Relaxed structures: MgCe2Si2

In MgCe2Si2, one Mg atom in 6 was replaced by Li, Ca or Zn. All runs used one cell of 30 atoms, in which the atoms and the lattice relaxed.

MgCe2Si2 (P4/mbm), spin-polarized, relaxed in PBEsol:
{"group": "P4/mbm", "cell": {"a": 7.212, "c": 4.269}, "sites": [["Ce", "4g", 0.1783, 0.6783, 0], ["Mg", "2b", 0, 0, 0.5], ["Si", "4h", 0.117, 0.383, 0.5]]}

MgCe2Si2 (P4/mbm), spin-polarized, relaxed in r2SCAN (doubtful):
{"group": "P4/mbm", "cell": {"a": 7.381, "c": 4.345}, "sites": [["Ce", "4g", 0.1801, 0.6801, 0], ["Mg", "2b", 0, 0, 0.5], ["Si", "4h", 0.1146, 0.3854, 0.5]]}

Li substituting for Mg in MgCe2Si2 (P4/mbm), 1 in 6, spin-polarized, relaxed in PBEsol:
{"group": "P4/m", "cell": {"a": 7.212, "c": 12.775}, "sites": [["Ce", "4k", 0.1787, 0.6783, 0.5], ["Ce", "8l", 0.1776, 0.6801, 0.166], ["Li", "1a", 0, 0, 0], ["Mg", "1c", 0.5, 0.5, 0], ["Mg", "2g", 0, 0, 0.3326], ["Mg", "2h", 0.5, 0.5, 0.332], ["Si", "4j", 0.1155, 0.3818, 0], ["Si", "8l", 0.1171, 0.3834, 0.333]]}

Ca substituting for Mg in MgCe2Si2 (P4/mbm), 1 in 6, spin-polarized, relaxed in PBEsol:
{"group": "P4/m", "cell": {"a": 7.282, "c": 12.759}, "sites": [["Ca", "1a", 0, 0, 0], ["Ce", "4k", 0.1773, 0.6805, 0.5], ["Ce", "8l", 0.1819, 0.675, 0.1686], ["Mg", "1c", 0.5, 0.5, 0], ["Mg", "2g", 0, 0, 0.3297], ["Mg", "2h", 0.5, 0.5, 0.3367], ["Si", "4j", 0.1183, 0.387, 0], ["Si", "8l", 0.116, 0.3837, 0.3342]]}

Zn substituting for Mg in MgCe2Si2 (P4/mbm), 1 in 6, spin-polarized, relaxed in PBEsol:
{"group": "P4/m", "cell": {"a": 7.172, "c": 12.822}, "sites": [["Ce", "4k", 0.1799, 0.6762, 0.5], ["Ce", "8l", 0.1745, 0.6833, 0.1649], ["Mg", "1c", 0.5, 0.5, 0], ["Mg", "2g", 0, 0, 0.3375], ["Mg", "2h", 0.5, 0.5, 0.3294], ["Si", "4j", 0.1177, 0.383, 0], ["Si", "8l", 0.1179, 0.3829, 0.3325], ["Zn", "1a", 0, 0, 0]]}
